Relaxed structures: CaZnGe

In CaZnGe, every Zn atom was replaced by Li, Ag or Hg. Each began in the structure of CaZnGe, and the atoms and the lattice relaxed within its symmetry.

CaZnGe (P63/mmc), relaxed in LDA (GPAW):
{"group": "P6_3/mmc", "cell": {"a": 4.19, "c": 7.943}, "sites": [["Ca", "2a", 0, 0, 0], ["Ge", "2d", "1/3", "2/3", 0.75], ["Zn", "2c", "1/3", "2/3", 0.25]]}

CaZnGe (P63/mmc), relaxed in BEEF-vdW (VASP):
{"group": "P6_3/mmc", "cell": {"a": 4.344, "c": 8.309}, "sites": [["Ca", "2a", 0, 0, 0], ["Ge", "2d", "1/3", "2/3", 0.75], ["Zn", "2c", "1/3", "2/3", 0.25]]}

CaLiGe (P63/mmc), unstable to distortion according to a learned potential, relaxed in PBEsol (VASP):
{"group": "P6_3/mmc", "cell": {"a": 4.597, "c": 6.875}, "sites": [["Ca", "2a", 0, 0, 0], ["Ge", "2d", "1/3", "2/3", 0.75], ["Li", "2c", "1/3", "2/3", 0.25]]}

CaLiGe (P63/mmc), unstable to distortion according to a learned potential, relaxed in LDA (GPAW):
{"group": "P6_3/mmc", "cell": {"a": 4.539, "c": 6.776}, "sites": [["Ca", "2a", 0, 0, 0], ["Ge", "2d", "1/3", "2/3", 0.75], ["Li", "2c", "1/3", "2/3", 0.25]]}

CaLiGe (P63/mmc), unstable to distortion according to a learned potential, relaxed in BEEF-vdW (VASP):
{"group": "P6_3/mmc", "cell": {"a": 4.649, "c": 7.082}, "sites": [["Ca", "2a", 0, 0, 0], ["Ge", "2d", "1/3", "2/3", 0.75], ["Li", "2c", "1/3", "2/3", 0.25]]}

CaAgGe (P63/mmc), unstable to distortion according to a learned potential, relaxed in PBEsol (VASP):
{"group": "P6_3/mmc", "cell": {"a": 4.538, "c": 7.052}, "sites": [["Ag", "2c", "1/3", "2/3", 0.25], ["Ca", "2a", 0, 0, 0], ["Ge", "2d", "1/3", "2/3", 0.75]]}

CaAgGe (P63/mmc), unstable to distortion according to a learned potential, relaxed in LDA (GPAW):
{"group": "P6_3/mmc", "cell": {"a": 4.481, "c": 6.941}, "sites": [["Ag", "2c", "1/3", "2/3", 0.25], ["Ca", "2a", 0, 0, 0], ["Ge", "2d", "1/3", "2/3", 0.75]]}

CaAgGe (P63/mmc), unstable to distortion according to a learned potential, relaxed in BEEF-vdW (VASP):
{"group": "P6_3/mmc", "cell": {"a": 4.666, "c": 7.285}, "sites": [["Ag", "2c", "1/3", "2/3", 0.25], ["Ca", "2a", 0, 0, 0], ["Ge", "2d", "1/3", "2/3", 0.75]]}

CaHgGe (P63/mmc), unstable to distortion according to a learned potential, relaxed in LDA (GPAW):
{"group": "P6_3/mmc", "cell": {"a": 4.468, "c": 7.844}, "sites": [["Ca", "2a", 0, 0, 0], ["Ge", "2d", "1/3", "2/3", 0.75], ["Hg", "2c", "1/3", "2/3", 0.25]]}

CaHgGe (P63/mmc), unstable to distortion according to a learned potential, relaxed in BEEF-vdW (VASP):
{"group": "P6_3/mmc", "cell": {"a": 4.647, "c": 8.314}, "sites": [["Ca", "2a", 0, 0, 0], ["Ge", "2d", "1/3", "2/3", 0.75], ["Hg", "2c", "1/3", "2/3", 0.25]]}

CaLiGe (P63/mmc), held on the lattice of CaZnGe, relaxed in r2SCAN (VASP):
{"group": "P6_3/mmc", "cell": {"a": 4.262, "c": 8.275}, "sites": [["Ca", "2a", 0, 0, 0], ["Ge", "2d", "1/3", "2/3", 0.75], ["Li", "2c", "1/3", "2/3", 0.25]]}

CaLiGe (P63/mmc), held on the lattice of CaZnGe, relaxed in PBEsol (VASP):
{"group": "P6_3/mmc", "cell": {"a": 4.25, "c": 8.064}, "sites": [["Ca", "2a", 0, 0, 0], ["Ge", "2d", "1/3", "2/3", 0.75], ["Li", "2c", "1/3", "2/3", 0.25]]}

CaLiGe (P63/mmc), held on the lattice of CaZnGe, relaxed in LDA (GPAW):
{"group": "P6_3/mmc", "cell": {"a": 4.19, "c": 7.943}, "sites": [["Ca", "2a", 0, 0, 0], ["Ge", "2d", "1/3", "2/3", 0.75], ["Li", "2c", "1/3", "2/3", 0.25]]}

CaLiGe (P63/mmc), held on the lattice of CaZnGe, relaxed in BEEF-vdW (VASP):
{"group": "P6_3/mmc", "cell": {"a": 4.344, "c": 8.308}, "sites": [["Ca", "2a", 0, 0, 0], ["Ge", "2d", "1/3", "2/3", 0.75], ["Li", "2c", "1/3", "2/3", 0.25]]}
